Relaxed structures: BeTe

Biaxial strain was applied to BeTe in the (001) plane. Positive strain is tensile. The atoms and the rest of the lattice relaxed, so that the only stress is the imposed one.

BeTe (F-43m), relaxed in PBEsol+D3 (GPAW):
{"group": "F-43m", "cell": {"a": 5.579}, "sites": [["Be", "4a", 0, 0, 0], ["Te", "4d", 0.25, 0.25, 0.75]]}

BeTe (F-43m), -1.6% biaxial strain in the (001) plane, relaxed in PBEsol (Quantum ESPRESSO):
{"group": "I-4m2", "cell": {"a": 3.902, "c": 5.678}, "sites": [["Be", "2a", 0, 0, 0], ["Te", "2c", 0, 0.5, 0.25]]}

BeTe (F-43m), -1.6% biaxial strain in the (001) plane, relaxed in PBEsol+D3 (GPAW):
{"group": "I-4m2", "cell": {"a": 3.882, "c": 5.653}, "sites": [["Be", "2a", 0, 0, 0], ["Te", "2c", 0, 0.5, 0.25]]}

BeTe (F-43m), -1.6% biaxial strain in the (001) plane, relaxed in LAK (VASP):
{"group": "I-4m2", "cell": {"a": 3.98, "c": 5.781}, "sites": [["Be", "2a", 0, 0, 0], ["Te", "2c", 0, 0.5, 0.25]]}

BeTe (F-43m), -0.8% biaxial strain in the (001) plane, relaxed in PBEsol (Quantum ESPRESSO):
{"group": "I-4m2", "cell": {"a": 3.933, "c": 5.643}, "sites": [["Be", "2a", 0, 0, 0], ["Te", "2c", 0, 0.5, 0.25]]}

BeTe (F-43m), -0.8% biaxial strain in the (001) plane, relaxed in PBEsol+D3 (GPAW):
{"group": "I-4m2", "cell": {"a": 3.913, "c": 5.616}, "sites": [["Be", "2a", 0, 0, 0], ["Te", "2c", 0, 0.5, 0.25]]}

BeTe (F-43m), -0.8% biaxial strain in the (001) plane, relaxed in LAK (VASP):
{"group": "I-4m2", "cell": {"a": 4.012, "c": 5.75}, "sites": [["Be", "2a", 0, 0, 0], ["Te", "2c", 0, 0.5, 0.25]]}

BeTe (F-43m), +0.8% biaxial strain in the (001) plane, relaxed in PBEsol (Quantum ESPRESSO):
{"group": "I-4m2", "cell": {"a": 3.997, "c": 5.571}, "sites": [["Be", "2a", 0, 0, 0], ["Te", "2c", 0, 0.5, 0.25]]}

BeTe (F-43m), +0.8% biaxial strain in the (001) plane, relaxed in PBEsol+D3 (GPAW):
{"group": "I-4m2", "cell": {"a": 3.977, "c": 5.541}, "sites": [["Be", "2a", 0, 0, 0], ["Te", "2c", 0, 0.5, 0.25]]}

BeTe (F-43m), +0.8% biaxial strain in the (001) plane, relaxed in LAK (VASP):
{"group": "I-4m2", "cell": {"a": 4.077, "c": 5.687}, "sites": [["Be", "2a", 0, 0, 0], ["Te", "2c", 0, 0.5, 0.25]]}

BeTe (F-43m), +1.6% biaxial strain in the (001) plane, relaxed in PBEsol (Quantum ESPRESSO):
{"group": "I-4m2", "cell": {"a": 4.028, "c": 5.534}, "sites": [["Be", "2a", 0, 0, 0], ["Te", "2c", 0, 0.5, 0.25]]}

BeTe (F-43m), +1.6% biaxial strain in the (001) plane, relaxed in PBEsol+D3 (GPAW):
{"group": "I-4m2", "cell": {"a": 4.008, "c": 5.502}, "sites": [["Be", "2a", 0, 0, 0], ["Te", "2d", 0, 0.5, 0.75]]}

BeTe (F-43m), +1.6% biaxial strain in the (001) plane, relaxed in LAK (VASP):
{"group": "I-4m2", "cell": {"a": 4.109, "c": 5.654}, "sites": [["Be", "2a", 0, 0, 0], ["Te", "2c", 0, 0.5, 0.25]]}

BeTe (F-43m), +1.6% biaxial strain in the (001) plane, other dimensions held, relaxed in PBEsol (Quantum ESPRESSO):
{"group": "I-4m2", "cell": {"a": 4.028, "c": 5.607}, "sites": [["Be", "2a", 0, 0, 0], ["Te", "2c", 0, 0.5, 0.25]]}

BeTe (F-43m), +1.6% biaxial strain in the (001) plane, other dimensions held, relaxed in PBEsol+D3 (GPAW):
{"group": "I-4m2", "cell": {"a": 4.008, "c": 5.579}, "sites": [["Be", "2a", 0, 0, 0], ["Te", "2d", 0, 0.5, 0.75]]}

BeTe (F-43m), +1.6% biaxial strain in the (001) plane, other dimensions held, relaxed in LAK (VASP):
{"group": "I-4m2", "cell": {"a": 4.109, "c": 5.719}, "sites": [["Be", "2a", 0, 0, 0], ["Te", "2c", 0, 0.5, 0.25]]}
